Crystal record: Pd20ZnCd3 (I4/mmm)

Pd20ZnCd3 was derived from Pd5Ag (P4/mmm) by replacing Ag by Zn, then replacing 75% of the Zn by Cd in an ordered pattern.

How was it computed?
We optimised the atoms and lattice with plane-wave r2SCAN in VASP, keeping the symmetry. For comparison we relaxed it with PBEsol (VASP) and the machine-learned potential MACE-MPA-0.

Computing times, on virtual CPUs of a shared AMD EPYC server
Method | k-points | One run
r2SCAN (VASP) | 6×6×6 | 5.6 min on 16 CPUs
PBEsol (VASP) | 6×6×6 | 3 min on 12 CPUs
MACE-MPA-0 | n/a | under 1 s on 1 CPU
One run is the wall time to compute the 24-atom cell from scratch, at fixed geometry with those k-points, plus any analysis of its bands, orbitals and charges, which differs between methods.

The density of states is a broadened average over interpolated bands, and can be 20% or more from the value at the Fermi level itself. The k-mesh alone can make changes of about 3% in the density of states, so its trend here is hardly resolved.

Where are the atoms?
The crystal is tetragonal, I4/mmm (No. 139), with a = 5.693 Å, c = 22.825 Å. Its sites are Pd 8f (1/4, 1/4, 1/4), 16m (0.246, 0.246, 0.0839), 4e (0, 0, 0.3330), 8g (0, 1/2, 0.1679), 4e (0, 0, 0.1687); Cd 2b (0, 0, 1/2), 4c (0, 1/2, 0); Zn 2a (0, 0, 0).

What does the calculation predict?
Property | Method and value
Formation energy (eV/atom) | r2SCAN gives −0.144, PBEsol gives −0.128, MACE-MPA-0 gives −0.143
Volume per atom (Å³) | r2SCAN gives 15.41, PBEsol gives 14.96, MACE-MPA-0 gives 15.89
Bulk modulus (GPa) | MACE-MPA-0 gives 138
Density of states within 0.4 eV of E_F (states/eV per atom) | r2SCAN gives 1.17, PBEsol gives 1.21

It has no band gap in r2SCAN, and the states at the Fermi level are mainly Pd d.

What is known of its stability?
At 0 K, MACE-MPA-0 finds no imaginary vibration at the zone centre. Its r2SCAN energy of mixing from Pd5Zn and Pd5Cd in the P4/mmm structure is +11 meV/atom.